Relaxed structures: Ba2ZrHfO6

One point defect at a time was put into Ba2ZrHfO6: O vacancy (next to 2 Zr); Ba vacancy. The perfect cell has 30 atoms. Its lattice was held, and the atoms relaxed.

A neutral O vacancy (next to 2 Zr) in Ba2ZrHfO6 (P4/mmm), 30-atom cell, relaxed in PBE (GPAW):
{"group": "P2/m", "cell": {"a": 5.966, "b": 8.438, "c": 9.433, "beta": 108.43}, "sites": [["Ba", "2l", 0.5, 0.2479, 0.5], ["Ba", "4o", 0.1693, 0.2495, 0.8341], ["Hf", "1c", 0, 0, 0.5], ["Hf", "2m", 0.3333, 0, 0.1664], ["O", "1a", 0, 0, 0], ["O", "1b", 0, 0.5, 0], ["O", "1d", 0.5, 0, 0], ["O", "2k", 0, 0.2498, 0.5], ["O", "2m", 0.1741, 0, 0.3364], ["O", "2m", 0.3319, 0, 0.6681], ["O", "2n", 0.1742, 0.5, 0.3375], ["O", "2n", 0.3307, 0.5, 0.6715], ["O", "4o", 0.3355, 0.2509, 0.1648], ["Zr", "1f", 0, 0.5, 0.5], ["Zr", "2n", 0.3317, 0.5, 0.1686]]}
